Relaxed structures: Y6GeTe3Se2

In Y6GeTe3Se2, every Y atom was replaced by Sc, Gd or Bi. Each began in the structure of Y6GeTe3Se2, and the atoms and the lattice relaxed within its symmetry.

Y6GeTe3Se2 (C2/m), relaxed in HISS:
{"group": "C2/m", "cell": {"a": 7.252, "b": 12.553, "c": 7.433, "beta": 108.9}, "sites": [["Ge", "2a", 0, 0, 0], ["Se", "4g", 0, 0.3338, 0], ["Te", "2d", 0, 0.5, 0.5], ["Te", "4h", 0, 0.1698, 0.5], ["Y", "4i", 0.2494, 0.5, 0.2195], ["Y", "8j", 0.2343, 0.1623, 0.2175]]}

Sc6GeTe3Se2 (C2/m), relaxed in r2SCAN:
{"group": "C2/m", "cell": {"a": 6.92, "b": 11.983, "c": 7.055, "beta": 109.05}, "sites": [["Ge", "2a", 0, 0, 0], ["Sc", "4i", 0.2498, 0.5, 0.2161], ["Sc", "8j", 0.2327, 0.1614, 0.2148], ["Se", "4g", 0, 0.3338, 0], ["Te", "2d", 0, 0.5, 0.5], ["Te", "4h", 0, 0.1693, 0.5]]}

Sc6GeTe3Se2 (C2/m), relaxed in HSE06:
{"group": "C2/m", "cell": {"a": 6.885, "b": 11.924, "c": 7.042, "beta": 108.97}, "sites": [["Ge", "2a", 0, 0, 0], ["Sc", "4i", 0.2495, 0.5, 0.2157], ["Sc", "8j", 0.2324, 0.1616, 0.2138], ["Se", "4g", 0, 0.3339, 0], ["Te", "2d", 0, 0.5, 0.5], ["Te", "4h", 0, 0.1697, 0.5]]}

Sc6GeTe3Se2 (C2/m), relaxed in HISS:
{"group": "C2/m", "cell": {"a": 6.886, "b": 11.927, "c": 7.03, "beta": 109.0}, "sites": [["Ge", "2a", 0, 0, 0], ["Sc", "4i", 0.2487, 0, 0.7844], ["Sc", "8j", 0.2314, 0.1607, 0.2135], ["Se", "4g", 0, 0.3339, 0], ["Te", "2d", 0, 0.5, 0.5], ["Te", "4h", 0, 0.1702, 0.5]]}

Gd6GeTe3Se2 (C2/m), spin-polarized, not the ground state, relaxed in r2SCAN:
{"group": "C2/m", "cell": {"a": 7.365, "b": 12.757, "c": 7.51, "beta": 109.03}, "sites": [["Gd", "4i", 0.2499, 0, 0.7783], ["Gd", "8j", 0.2353, 0.1621, 0.2202], ["Ge", "2a", 0, 0, 0], ["Se", "4g", 0, 0.3338, 0], ["Te", "2d", 0, 0.5, 0.5], ["Te", "4h", 0, 0.1693, 0.5]]}

Gd6GeTe3Se2 (C2/m), spin-polarized, not the ground state, relaxed in HSE06:
{"group": "C2/m", "cell": {"a": 7.351, "b": 12.733, "c": 7.504, "beta": 108.99}, "sites": [["Gd", "4i", 0.25, 0.5, 0.2214], ["Gd", "8j", 0.2352, 0.162, 0.22], ["Ge", "2a", 0, 0, 0], ["Se", "4g", 0, 0.3338, 0], ["Te", "2d", 0, 0.5, 0.5], ["Te", "4h", 0, 0.1694, 0.5]]}

Gd6GeTe3Se2 (C2/m), spin-polarized, not the ground state, relaxed in HISS:
{"group": "C2/m", "cell": {"a": 7.355, "b": 12.745, "c": 7.491, "beta": 109.02}, "sites": [["Gd", "4i", 0.2484, 0, 0.7784], ["Gd", "8j", 0.2343, 0.1612, 0.2198], ["Ge", "2a", 0, 0, 0], ["Se", "4g", 0, 0.3337, 0], ["Te", "2d", 0, 0.5, 0.5], ["Te", "4h", 0, 0.1699, 0.5]]}

Bi6GeTe3Se2 (C2/m), unstable to distortion according to a learned potential, relaxed in HSE06:
{"group": "C2/m", "cell": {"a": 7.124, "b": 12.77, "c": 8.295, "beta": 107.88}, "sites": [["Bi", "4i", 0.24, 0, 0.7629], ["Bi", "8j", 0.2363, 0.1588, 0.2285], ["Ge", "2a", 0, 0, 0], ["Se", "4g", 0, 0.3294, 0], ["Te", "2d", 0, 0.5, 0.5], ["Te", "4h", 0, 0.1642, 0.5]]}

Bi6GeTe3Se2 (C2/m), unstable to distortion according to a learned potential, relaxed in HISS:
{"group": "C2/m", "cell": {"a": 7.167, "b": 12.692, "c": 8.245, "beta": 107.58}, "sites": [["Bi", "4i", 0.2374, 0, 0.7607], ["Bi", "8j", 0.2362, 0.1582, 0.2274], ["Ge", "2a", 0, 0, 0], ["Se", "4g", 0, 0.3281, 0], ["Te", "2d", 0, 0.5, 0.5], ["Te", "4h", 0, 0.1634, 0.5]]}

Sc6GeTe3Se2 (C2/m), held on the lattice of Y6GeTe3Se2, relaxed in PBEsol:
{"group": "C2/m", "cell": {"a": 7.171, "b": 12.409, "c": 7.373, "beta": 108.85}, "sites": [["Ge", "2a", 0, 0, 0], ["Sc", "4i", 0.2495, 0, 0.7888], ["Sc", "8j", 0.2303, 0.16, 0.2114], ["Se", "4g", 0, 0.3335, 0], ["Te", "2d", 0, 0.5, 0.5], ["Te", "4h", 0, 0.168, 0.5]]}

Sc6GeTe3Se2 (C2/m), held on the lattice of Y6GeTe3Se2, relaxed in r2SCAN:
{"group": "C2/m", "cell": {"a": 7.281, "b": 12.602, "c": 7.459, "beta": 108.93}, "sites": [["Ge", "2a", 0, 0, 0], ["Sc", "4i", 0.2432, 0, 0.7884], ["Sc", "8j", 0.2273, 0.1566, 0.212], ["Se", "4g", 0, 0.3334, 0], ["Te", "2d", 0, 0.5, 0.5], ["Te", "4h", 0, 0.1678, 0.5]]}

Sc6GeTe3Se2 (C2/m), held on the lattice of Y6GeTe3Se2, relaxed in HSE06:
{"group": "C2/m", "cell": {"a": 7.249, "b": 12.546, "c": 7.441, "beta": 108.88}, "sites": [["Ge", "2a", 0, 0, 0], ["Sc", "4i", 0.2434, 0, 0.7895], ["Sc", "8j", 0.2267, 0.1567, 0.2105], ["Se", "4g", 0, 0.3335, 0], ["Te", "2d", 0, 0.5, 0.5], ["Te", "4h", 0, 0.1685, 0.5]]}

Sc6GeTe3Se2 (C2/m), held on the lattice of Y6GeTe3Se2, relaxed in HISS:
{"group": "C2/m", "cell": {"a": 7.252, "b": 12.552, "c": 7.433, "beta": 108.9}, "sites": [["Ge", "2a", 0, 0, 0], ["Sc", "4i", 0.2406, 0, 0.7898], ["Sc", "8j", 0.2252, 0.1553, 0.2103], ["Se", "4g", 0, 0.3336, 0], ["Te", "2d", 0, 0.5, 0.5], ["Te", "4h", 0, 0.1686, 0.5]]}
